Monoclinic In4Al2B2SbAs7 from first principles

In4Al2B2SbAs7 was derived from In2AlBP4 (Amm2; itself made from InP by substitution) by replacing P by As, then replacing 12.5% of the As by Sb in an ordered pattern.

How was it computed?
VASP relaxed the cell in r2SCAN, with PBE PAW potentials (B, Al, As, In_d, Sb), a 520 eV cutoff, Gaussian smearing of 0.1 eV. A copy was also relaxed with PBEsol (VASP) and the machine-learned potential MACE-MPA-0.

Computing times, on virtual CPUs of a shared Intel Xeon server
Method | k-points | One run
r2SCAN (VASP) | 5×5×5 | not given
r2SCAN (GPAW) | 5×5×5 | 20 min on 8 CPUs
PBEsol (VASP) | 5×5×5 | not given
MACE-MPA-0 | n/a | under 1 s on 1 CPU
One run is the wall time to compute the 16-atom cell from scratch, at fixed geometry with those k-points, plus any analysis of its bands, orbitals and charges, which differs between methods.

Where are the atoms?
The crystal is monoclinic, Cm (No. 8), with a = 14.188 Å, b = 8.052 Å, c = 8.077 Å, β = 124.5°. Its sites are B 2a (0.7506, 0, 0.492), 2a (0.2563, 0, 0.504); Al 2a (0.2486, 0, 0.997), 2a (0.7456, 0, 0.009); Sb 2a (0.8567, 0, 0.838); As 2a (0.3531, 0, 0.828), 4b (0.1351, 0.250, 0.884), 4b (0.1516, 0.254, 0.401), 2a (0.8547, 0, 0.378), 2a (0.3537, 0, 0.374); In 4b (0.4990, 0.249, 0.497), 4b (0.0047, 0.260, 0.007).

What does the calculation predict?
Property | r2SCAN | PBEsol | MACE-MPA-0
Formation energy (eV/atom) | −0.121 | 0.024 | −0.020
Volume per atom (Å³) | 23.76 | 23.50 | 24.55
Bulk modulus (GPa) | n/a | n/a | 64

It has no band gap in r2SCAN.

What is known of its stability?
At 0 K, MACE-MPA-0 finds no imaginary vibration at the zone centre. Its r2SCAN energy of mixing from In2AlBAs4 and In2AlBSb4 in the Amm2 structure is +17 meV/atom.